Relaxed structures: ReSSe

In ReSSe, every Re atom was replaced by Mo, Hf or W. Each began in the structure of ReSSe, and the atoms and the lattice relaxed within its symmetry.

HfSSe (P63mc), relaxed in rev-vdW-DF2 (VASP):
{"group": "P6_3mc", "cell": {"a": 3.581, "c": 12.62}, "sites": [["Hf", "2b", "1/3", "2/3", 0.7563], ["S", "2b", "1/3", "2/3", 0.3752], ["Se", "2b", "1/3", "2/3", 0.1185]]}

WSSe (P63mc), relaxed in rev-vdW-DF2 (VASP):
{"group": "P6_3mc", "cell": {"a": 3.235, "c": 12.718}, "sites": [["S", "2b", "1/3", "2/3", 0.376], ["Se", "2b", "1/3", "2/3", 0.1192], ["W", "2b", "1/3", "2/3", 0.7547]]}

HfSSe (P63mc), held on the lattice of ReSSe, relaxed in rev-vdW-DF2 (VASP):
{"group": "P6_3mc", "cell": {"a": 3.157, "c": 12.87}, "sites": [["Hf", "2b", "1/3", "2/3", 0.7585], ["S", "2b", "1/3", "2/3", 0.3855], ["Se", "2b", "1/3", "2/3", 0.106]]}
